Relaxed structures: Rb3KH4

In Rb3KH4, a fraction x of the Rb atoms was replaced by Cs. Every composition used one cell of 8 atoms with 3 of these sites, and the atoms and the lattice relaxed.

Rb3KH4 (Cmmm), relaxed in PBEsol (our DFT code):
{"group": "Cmmm", "cell": {"a": 8.277, "b": 11.702, "c": 4.135}, "sites": [["H", "4h", 0.2423, 0.5, 0.5], ["H", "4i", 0, 0.254, 0], ["K", "2b", 0, 0.5, 0], ["Rb", "2a", 0, 0, 0], ["Rb", "4f", 0.25, 0.25, 0.5]]}

Rb3KH4 (Cmmm), relaxed in AM05 (VASP):
{"group": "Cmmm", "cell": {"a": 8.415, "b": 11.898, "c": 4.205}, "sites": [["H", "4h", 0.2427, 0.5, 0.5], ["H", "4i", 0, 0.2538, 0], ["K", "2b", 0, 0.5, 0], ["Rb", "2a", 0, 0, 0], ["Rb", "4f", 0.25, 0.25, 0.5]]}

Rb3KH4 (Cmmm), relaxed in OFR2 (VASP):
{"group": "Cmmm", "cell": {"a": 8.266, "b": 11.683, "c": 4.128}, "sites": [["H", "4h", 0.2419, 0.5, 0.5], ["H", "4i", 0, 0.2547, 0], ["K", "2b", 0, 0.5, 0], ["Rb", "2a", 0, 0, 0], ["Rb", "4f", 0.25, 0.25, 0.5]]}

Rb3KH4 (Cmmm), relaxed in r2SCAN+D3(BJ) (VASP):
{"group": "Cmmm", "cell": {"a": 8.303, "b": 11.734, "c": 4.145}, "sites": [["H", "4h", 0.2416, 0.5, 0.5], ["H", "4i", 0, 0.2545, 0], ["K", "2b", 0, 0.5, 0], ["Rb", "2a", 0, 0, 0], ["Rb", "4f", 0.25, 0.25, 0.5]]}

Rb3KH4 (Cmmm), relaxed in HSE06 (VASP):
{"group": "Cmmm", "cell": {"a": 8.4, "b": 11.876, "c": 4.198}, "sites": [["H", "4h", 0.2425, 0.5, 0.5], ["H", "4i", 0, 0.254, 0], ["K", "2b", 0, 0.5, 0], ["Rb", "2a", 0, 0, 0], ["Rb", "4f", 0.25, 0.25, 0.5]]}

Rb3KH4 (Cmmm), relaxed in HSEsol (VASP):
{"group": "Cmmm", "cell": {"a": 8.277, "b": 11.703, "c": 4.136}, "sites": [["H", "4h", 0.2424, 0.5, 0.5], ["H", "4i", 0, 0.254, 0], ["K", "2b", 0, 0.5, 0], ["Rb", "2a", 0, 0, 0], ["Rb", "4f", 0.25, 0.25, 0.5]]}

Rb3KH4 (Cmmm), relaxed in LDA (CP2K):
{"group": "Cmmm", "cell": {"a": 7.972, "b": 11.278, "c": 3.994}, "sites": [["H", "4h", 0.2395, 0.5, 0.5], ["H", "4i", 0, 0.2559, 0], ["K", "2b", 0, 0.5, 0], ["Rb", "2a", 0, 0, 0], ["Rb", "4f", 0.25, 0.25, 0.5]]}

CsRb2KH4 (Cmmm), relaxed in PBEsol (our DFT code):
{"group": "Cmmm", "cell": {"a": 8.414, "b": 11.865, "c": 4.18}, "sites": [["Cs", "2a", 0, 0, 0], ["H", "4h", 0.2326, 0.5, 0.5], ["H", "4i", 0, 0.2588, 0], ["K", "2b", 0, 0.5, 0], ["Rb", "4f", 0.25, 0.25, 0.5]]}

CsRb2KH4 (Cmmm), relaxed in AM05 (VASP):
{"group": "Cmmm", "cell": {"a": 8.562, "b": 12.084, "c": 4.261}, "sites": [["Cs", "2a", 0, 0, 0], ["H", "4h", 0.2334, 0.5, 0.5], ["H", "4i", 0, 0.2584, 0], ["K", "2b", 0, 0.5, 0], ["Rb", "4f", 0.25, 0.25, 0.5]]}

CsRb2KH4 (Cmmm), relaxed in OFR2 (VASP):
{"group": "Cmmm", "cell": {"a": 8.414, "b": 11.852, "c": 4.171}, "sites": [["Cs", "2a", 0, 0, 0], ["H", "4h", 0.2313, 0.5, 0.5], ["H", "4i", 0, 0.2594, 0], ["K", "2b", 0, 0.5, 0], ["Rb", "4f", 0.25, 0.25, 0.5]]}

CsRb2KH4 (Cmmm), relaxed in r2SCAN+D3(BJ) (VASP):
{"group": "Cmmm", "cell": {"a": 8.462, "b": 11.918, "c": 4.195}, "sites": [["Cs", "2a", 0, 0, 0], ["H", "4h", 0.2307, 0.5, 0.5], ["H", "4i", 0, 0.2597, 0], ["K", "2b", 0, 0.5, 0], ["Rb", "4f", 0.25, 0.25, 0.5]]}

CsRb2KH4 (Cmmm), relaxed in HSEsol (VASP):
{"group": "Cmmm", "cell": {"a": 8.42, "b": 11.874, "c": 4.184}, "sites": [["Cs", "2a", 0, 0, 0], ["H", "4h", 0.2326, 0.5, 0.5], ["H", "4i", 0, 0.2588, 0], ["K", "2b", 0, 0.5, 0], ["Rb", "4f", 0.25, 0.25, 0.5]]}

CsRb2KH4 (Cmmm), relaxed in LDA (CP2K):
{"group": "Cmmm", "cell": {"a": 8.155, "b": 11.367, "c": 4.032}, "sites": [["Cs", "2a", 0, 0, 0], ["H", "4h", 0.2215, 0.5, 0.5], ["H", "4i", 0, 0.2627, 0], ["K", "2b", 0, 0.5, 0], ["Rb", "4f", 0.25, 0.25, 0.5]]}

Cs2RbKH4 (Cmmm), relaxed in PBEsol (our DFT code):
{"group": "Cmmm", "cell": {"a": 8.559, "b": 12.159, "c": 4.277}, "sites": [["Cs", "4f", 0.25, 0.25, 0.5], ["H", "4h", 0.2433, 0.5, 0.5], ["H", "4i", 0, 0.2543, 0], ["K", "2b", 0, 0.5, 0], ["Rb", "2a", 0, 0, 0]]}

Cs2RbKH4 (Cmmm), relaxed in AM05 (VASP):
{"group": "Cmmm", "cell": {"a": 8.725, "b": 12.383, "c": 4.361}, "sites": [["Cs", "4f", 0.25, 0.25, 0.5], ["H", "4h", 0.2439, 0.5, 0.5], ["H", "4i", 0, 0.2543, 0], ["K", "2b", 0, 0.5, 0], ["Rb", "2a", 0, 0, 0]]}

Cs2RbKH4 (Cmmm), relaxed in OFR2 (VASP):
{"group": "Cmmm", "cell": {"a": 8.558, "b": 12.15, "c": 4.277}, "sites": [["Cs", "4f", 0.25, 0.25, 0.5], ["H", "4h", 0.2432, 0.5, 0.5], ["H", "4i", 0, 0.2556, 0], ["K", "2b", 0, 0.5, 0], ["Rb", "2a", 0, 0, 0]]}

Cs2RbKH4 (Cmmm), relaxed in r2SCAN+D3(BJ) (VASP):
{"group": "Cmmm", "cell": {"a": 8.626, "b": 12.239, "c": 4.309}, "sites": [["Cs", "4f", 0.25, 0.25, 0.5], ["H", "4h", 0.2429, 0.5, 0.5], ["H", "4i", 0, 0.2554, 0], ["K", "2b", 0, 0.5, 0], ["Rb", "2a", 0, 0, 0]]}

Cs2RbKH4 (Cmmm), relaxed in HSE06 (VASP):
{"group": "Cmmm", "cell": {"a": 8.718, "b": 12.368, "c": 4.36}, "sites": [["Cs", "4f", 0.25, 0.25, 0.5], ["H", "4h", 0.2439, 0.5, 0.5], ["H", "4i", 0, 0.2547, 0], ["K", "2b", 0, 0.5, 0], ["Rb", "2a", 0, 0, 0]]}

Cs3KH4 (Cmmm), relaxed in PBEsol (our DFT code):
{"group": "Cmmm", "cell": {"a": 8.667, "b": 12.229, "c": 4.307}, "sites": [["Cs", "2a", 0, 0, 0], ["Cs", "4f", 0.25, 0.25, 0.5], ["H", "4h", 0.2341, 0.5, 0.5], ["H", "4i", 0, 0.2589, 0], ["K", "2b", 0, 0.5, 0]]}

Cs3KH4 (Cmmm), relaxed in AM05 (VASP):
{"group": "Cmmm", "cell": {"a": 8.845, "b": 12.488, "c": 4.405}, "sites": [["Cs", "2a", 0, 0, 0], ["Cs", "4f", 0.25, 0.25, 0.5], ["H", "4h", 0.2351, 0.5, 0.5], ["H", "4i", 0, 0.2585, 0], ["K", "2b", 0, 0.5, 0]]}

Cs3KH4 (Cmmm), relaxed in OFR2 (VASP):
{"group": "Cmmm", "cell": {"a": 8.678, "b": 12.229, "c": 4.305}, "sites": [["Cs", "2a", 0, 0, 0], ["Cs", "4f", 0.25, 0.25, 0.5], ["H", "4h", 0.2325, 0.5, 0.5], ["H", "4i", 0, 0.2599, 0], ["K", "2b", 0, 0.5, 0]]}

Cs3KH4 (Cmmm), relaxed in r2SCAN+D3(BJ) (VASP):
{"group": "Cmmm", "cell": {"a": 8.756, "b": 12.337, "c": 4.343}, "sites": [["Cs", "2a", 0, 0, 0], ["Cs", "4f", 0.25, 0.25, 0.5], ["H", "4h", 0.2324, 0.5, 0.5], ["H", "4i", 0, 0.2604, 0], ["K", "2b", 0, 0.5, 0]]}

Cs3KH4 (Cmmm), relaxed in HSE06 (VASP):
{"group": "Cmmm", "cell": {"a": 8.843, "b": 12.482, "c": 4.405}, "sites": [["Cs", "2a", 0, 0, 0], ["Cs", "4f", 0.25, 0.25, 0.5], ["H", "4h", 0.2345, 0.5, 0.5], ["H", "4i", 0, 0.2591, 0], ["K", "2b", 0, 0.5, 0]]}

Cs3KH4 (Cmmm), relaxed in HSEsol (VASP):
{"group": "Cmmm", "cell": {"a": 8.685, "b": 12.254, "c": 4.32}, "sites": [["Cs", "2a", 0, 0, 0], ["Cs", "4f", 0.25, 0.25, 0.5], ["H", "4h", 0.2342, 0.5, 0.5], ["H", "4i", 0, 0.259, 0], ["K", "2b", 0, 0.5, 0]]}

Cs3KH4 (Cmmm), relaxed in LDA (CP2K):
{"group": "Cmmm", "cell": {"a": 8.526, "b": 11.957, "c": 4.264}, "sites": [["Cs", "2a", 0, 0, 0], ["Cs", "4f", 0.25, 0.25, 0.5], ["H", "4h", 0.2298, 0.5, 0.5], ["H", "4i", 0, 0.2723, 0], ["K", "2b", 0, 0.5, 0]]}
